Relaxed structures: Hf3Zr2S9Se

Sheets with different numbers of (001) layers were taken from layered Hf3Zr2S9Se, stacked as in the bulk. Indices refer to the conventional cell of the ordered crystal (Cm). Each sheet stands free in vacuum, and its atoms and in-plane lattice relaxed.

A sheet of Hf3Zr2S9Se (Cm), 1 layer, relaxed in r2SCAN+D3(BJ):
15
Lattice="3.668 0 0 -1.834 15.8631 0 0 0 16.1092" pbc="T T F"
Se 0 8.448 6.492
S 0 2.133 6.724
S 1.834 5.26 6.696
S 1.834 11.644 6.704
S 0 14.82 6.723
Hf 1.834 3.179 8.146
Hf 0 6.321 8.112
Hf 1.834 9.522 8.113
Zr 0 12.692 8.149
Zr 0 0.012 8.173
S 1.834 7.402 9.513
S 0 10.527 9.542
S 1.834 1.094 9.603
S 0 4.243 9.565
S 1.834 13.746 9.604

A sheet of Hf3Zr2S9Se (Cm), 1 layer, relaxed in rVV10:
15
Lattice="3.7004 0 0 -1.8502 15.9981 0 0 0 16.1092" pbc="T T F"
Se 0 8.52 6.463
S 0 2.146 6.707
S 1.85 5.305 6.68
S 1.85 11.746 6.687
S 0 14.948 6.706
Hf 1.85 3.202 8.146
Hf 0 6.374 8.117
Hf 1.85 9.606 8.12
Zr 0 12.803 8.144
Zr 0 0.009 8.174
S 1.85 7.467 9.534
S 1.85 1.098 9.619
S 0 4.275 9.585
S 0 10.624 9.559
S 1.85 13.863 9.618

A sheet of Hf3Zr2S9Se (Cm), 2 layers, relaxed in r2SCAN+D3(BJ):
30
Lattice="3.6646 0 0 -1.8323 15.8482 0 0 0 22.0017" pbc="T T F"
Se 0 8.441 6.459
S 0 2.128 6.719
S 1.832 5.245 6.67
S 1.832 11.642 6.683
S 0 14.813 6.717
Hf 1.832 3.176 8.14
Hf 0 6.313 8.079
Hf 1.832 9.515 8.08
Zr 0 12.682 8.136
Zr 0 0.013 8.172
S 1.832 7.394 9.477
S 0 10.515 9.514
S 1.832 1.096 9.601
S 0 4.248 9.551
S 1.832 13.729 9.595
Se 0 8.429 12.45
S 0 2.132 12.611
S 1.832 5.263 12.622
S 1.832 11.598 12.61
S 0 14.788 12.598
Zr 0 0.001 14.043
Hf 1.832 3.165 14.043
Zr 0 12.669 14.038
Hf 0 6.302 14.056
Hf 1.832 9.502 14.064
S 1.832 1.071 15.481
S 0 4.208 15.479
S 1.832 7.38 15.462
S 0 10.531 15.475
S 1.832 13.731 15.486

A sheet of Hf3Zr2S9Se (Cm), 2 layers, relaxed in rVV10:
30
Lattice="3.6988 0 0 -1.8494 15.9903 0 0 0 22.0017" pbc="T T F"
Se 0 8.516 6.437
S 0 2.145 6.714
S 1.849 5.291 6.665
S 1.849 11.751 6.673
S 0 14.949 6.709
Hf 0 6.369 8.092
Hf 1.849 9.605 8.091
Zr 0 12.8 8.14
Zr 0 0.01 8.182
Hf 1.849 3.201 8.154
S 1.849 7.464 9.506
S 0 10.615 9.54
S 1.849 1.099 9.63
S 0 4.285 9.585
S 1.849 13.852 9.62
Se 0 8.507 12.414
S 0 2.145 12.581
S 1.849 5.31 12.592
S 1.849 11.705 12.582
S 0 14.921 12.57
Hf 1.849 3.19 14.03
Hf 0 6.358 14.05
Zr 0 12.786 14.025
Zr -1.849 15.988 14.037
Hf 1.849 9.59 14.064
S 1.849 1.076 15.488
S 0 4.241 15.487
S 1.849 7.446 15.473
S 0 10.633 15.486
S 1.849 13.853 15.491
